Tetragonal Mg2ZnCdTe4 from first principles

Mg2ZnCdTe4 was modelled from MgCdTe2 (P-4m2; itself made from CdTe by substitution) by making a 1 + 1 superlattice of Cd and Zn (001) planes.

The geometry is from PBEsol (VASP, 450 eV cutoff) under symmetry constraints. Single-point runs followed with the hybrid HSE06@PBE (GPAW) and PBEsol+SOC (GPAW).

Computing times, on virtual CPUs of a shared server
Method | k-points | One run
PBEsol (VASP) | 6×6×2 | not given
PBEsol+SOC (GPAW) | 6×6×2 | 4.7 min on 2 CPUs
mBJ (VASP) | 6×6×2 | not given
HSE06@PBE (GPAW) | 4×4×1 | 1.9 min on 2 CPUs
One run is the wall time to compute the 8-atom cell from scratch, at fixed geometry with those k-points, plus any analysis of its bands, orbitals and charges, which differs between methods.

data_Mg2ZnCdTe4
_symmetry_space_group_name_H-M 'P-4m2'
_symmetry_Int_Tables_number 115
_cell_length_a 4.487
_cell_length_b 4.487
_cell_length_c 12.793
_cell_angle_alpha 90
_cell_angle_beta 90
_cell_angle_gamma 90
loop_
_atom_site_label
_atom_site_fract_x
_atom_site_fract_y
_atom_site_fract_z
Mg1 0 0 0.2413
Zn1 0.5 0.5 0
Cd1 0.5 0.5 0.5
Te1 0.5 0 0.1127
Te2 0 0.5 0.3688

Mg has 4 Te at 2.77 to 2.78 Å; Zn has 4 Te at 2.67 Å; Cd has 4 Te at 2.80 Å.

Property | Method and value
Band gap (eV) | PBEsol gives 1.45, HSE06@PBE gives 2.30, PBEsol+SOC gives 1.15
Formation energy (eV/atom) | PBEsol gives −0.591
Volume per atom (Å³) | PBEsol gives 32.20
Mean static permittivity | PBEsol gives 9.6
Bulk modulus (GPa) | PBEsol gives 41
Harmonic-mean electron mass (m_e) | PBEsol gives 0.123, PBEsol+SOC gives 0.114

In PBEsol the gap is direct in this ordered cell; the valence edge is mainly Te p; the conduction edge is mainly Te s and Zn s. The machine-learned potential PET-MAD-S 1.6+D3(BJ) disagrees on the formation energy, giving −0.802 eV/atom.

At 0 K, PBEsol finds no imaginary vibration at the zone centre.